Relaxed structures: ZrPtS4

Biaxial strain was applied to ZrPtS4 in the (100) plane. Positive strain is tensile. Indices refer to the conventional cell of the ordered crystal (P2/m). On the hexagonal axes of the simpler crystal in which Zr and Pt aren't told apart, (100) is of the type {0001}. The atoms and the rest of the lattice relaxed, so that the only stress is the imposed one.

ZrPtS4 (P2/m), -1.6% biaxial strain in the (100) plane, relaxed in PBE+D3(BJ) (VASP):
{"group": "P2/m", "cell": {"a": 5.699, "b": 3.551, "c": 5.732, "beta": 93.02}, "sites": [["Pt", "1a", 0, 0, 0], ["S", "2m", 0.2707, 0, 0.6835], ["S", "2n", 0.2525, 0.5, 0.1488], ["Zr", "1f", 0, 0.5, 0.5]]}

ZrPtS4 (P2/m), -0.8% biaxial strain in the (100) plane, relaxed in PBE+D3(BJ) (VASP):
{"group": "P2/m", "cell": {"a": 5.663, "b": 3.58, "c": 5.779, "beta": 92.98}, "sites": [["Pt", "1a", 0, 0, 0], ["S", "2m", 0.27, 0, 0.6836], ["S", "2n", 0.2513, 0.5, 0.1485], ["Zr", "1f", 0, 0.5, 0.5]]}

ZrPtS4 (P2/m), +0.8% biaxial strain in the (100) plane, relaxed in PBE+D3(BJ) (VASP):
{"group": "P2/m", "cell": {"a": 5.587, "b": 3.637, "c": 5.872, "beta": 92.89}, "sites": [["Pt", "1a", 0, 0, 0], ["S", "2m", 0.2684, 0, 0.6838], ["S", "2n", 0.2491, 0.5, 0.1478], ["Zr", "1f", 0, 0.5, 0.5]]}

ZrPtS4 (P2/m), +1.6% biaxial strain in the (100) plane, relaxed in PBE+D3(BJ) (VASP):
{"group": "P2/m", "cell": {"a": 5.549, "b": 3.666, "c": 5.918, "beta": 92.82}, "sites": [["Pt", "1a", 0, 0, 0], ["S", "2m", 0.2676, 0, 0.6839], ["S", "2n", 0.248, 0.5, 0.1475], ["Zr", "1f", 0, 0.5, 0.5]]}

ZrPtS4 (P2/m), +1.6% biaxial strain in the (100) plane, other dimensions held, relaxed in PBE+D3(BJ) (VASP):
{"group": "P2/m", "cell": {"a": 5.626, "b": 3.666, "c": 5.918, "beta": 92.99}, "sites": [["Pt", "1a", 0, 0, 0], ["S", "2m", 0.2642, 0, 0.6847], ["S", "2n", 0.2453, 0.5, 0.1479], ["Zr", "1f", 0, 0.5, 0.5]]}
